Relaxed structures: Mo2VSe5Te

In Mo2VSe5Te, a fraction x of the Mo atoms was replaced by Re. Every composition used one cell of 9 atoms with 2 of these sites, and the atoms and the lattice relaxed.

Mo2VSe5Te (Cm), spin-polarized, relaxed in rev-vdW-DF2 (VASP):
{"group": "Cm", "cell": {"a": 16.075, "b": 3.354, "c": 7.569, "beta": 111.88}, "sites": [["Mo", "2a", 0.0581, 0.5, 0.1101], ["Mo", "2a", 0.2186, 0, 0.4342], ["Se", "2a", 0.0003, 0.5, 0.7472], ["Se", "2a", 0.0506, 0, 0.3563], ["Se", "2a", 0.17, 0, 0.0766], ["Se", "2a", 0.3357, 0.5, 0.4246], ["Se", "2a", 0.3898, 0, 0.0239], ["Te", "2a", 0.2162, 0.5, 0.7132], ["V", "2a", 0.3934, 0.5, 0.7822]]}

ReMoVSe5Te (Cm), relaxed in rev-vdW-DF2 (VASP):
{"group": "Cm", "cell": {"a": 16.363, "b": 3.326, "c": 7.672, "beta": 114.19}, "sites": [["Mo", "2a", 0.22, 0, 0.4377], ["Re", "2a", 0.0571, 0.5, 0.1071], ["Se", "2a", 0.0533, 0, 0.3509], ["Se", "2a", 0.1672, 0, 0.0793], ["Se", "2a", 0.3351, 0.5, 0.4256], ["Se", "2a", 0.3919, 0, 0.0228], ["Se", "2a", 0.4979, 0, 0.7479], ["Te", "2a", 0.218, 0.5, 0.7154], ["V", "2a", 0.3921, 0.5, 0.7815]]}

Re2VSe5Te (Cm), relaxed in rev-vdW-DF2 (VASP):
{"group": "Cm", "cell": {"a": 16.272, "b": 3.325, "c": 7.646, "beta": 113.18}, "sites": [["Re", "2a", 0.2867, 0.5, 0.5779], ["Re", "2a", 0.4442, 0, 0.8956], ["Se", "2a", 0.1088, 0.5, 0.9692], ["Se", "2a", 0.1667, 0, 0.5651], ["Se", "2a", 0.3333, 0.5, 0.9281], ["Se", "2a", 0.4498, 0.5, 0.6506], ["Se", "2a", 0.4992, 0, 0.2524], ["Te", "2a", 0.279, 0, 0.2922], ["V", "2a", 0.0996, 0, 0.2005]]}
